HfSn5C6 (P31m)

This crystal was modelled from SiC (P63mc) by relaxing it anew from the wurtzite structure, then replacing Si by Sn, then replacing 16.7% of the Sn by Hf in an ordered pattern.

Structure relaxed by PBE in the program VASP. Also run on that structure: SCAN (VASP). Relaxed separately: the machine-learned potential PET-MAD-S 1.6.

Computing times, on virtual CPUs of a shared server
Method | k-points | One run
PBE (VASP) | 6×6×6 | 3 min on 4 CPUs
SCAN (VASP) | 6×6×6 | 11 min on 2 CPUs
PET-MAD-S 1.6 | n/a | under 1 s on 1 CPU
One run is the wall time to compute the 12-atom cell from scratch, at fixed geometry with those k-points, plus any analysis of its bands, orbitals and charges, which differs between methods.

The formation energy's elemental references include diamond-cubic C.

The crystal is trigonal (P31m). Its primitive cell in fractional coordinates:
a, b, c = 5.847, 6.241, 6.241 Å; α, β, γ = 120°, 90°, 90°
C 0.8688 0.3333 0
C 0.8765 0.6667 0.6667
C 0.8765 0 0.3333
C 0.3782 0.0022 0.6688
C 0.3782 0.3333 0.3312
C 0.3782 0.6645 0
Hf 0.4969 0.3333 0
Sn 0.4988 0.6667 0.6667
Sn 0.4988 0 0.3333
Sn 0.9997 0.9997 0.6664
Sn 0.9997 0.3333 0.3336
Sn 0.9997 0.667 0

Hf has 4 C at 2.17 to 2.18 Å; Sn has 4 C at 2.20 to 2.22 Å.

At 0 K, PET-MAD-S 1.6 finds no imaginary vibration at the zone centre. In PBE it is unstable against its elements.

Property | PBE | PET-MAD-S 1.6 | SCAN
Band gap (eV) | 1.63 | n/a | 1.82
Formation energy (eV/atom) | 0.593 | 0.548 | n/a
Volume per atom (Å³) | 16.43 | 16.06 | n/a
Bulk modulus (GPa) | n/a | 136 | n/a
Harmonic-mean electron mass (m_e) | 0.213 | n/a | 0.205
Harmonic-mean hole mass (m_e) | 0.41 | n/a | 0.39

In PBE the gap is direct in this ordered cell; the valence edge is mainly C p; the conduction edge is mainly C s and Sn s.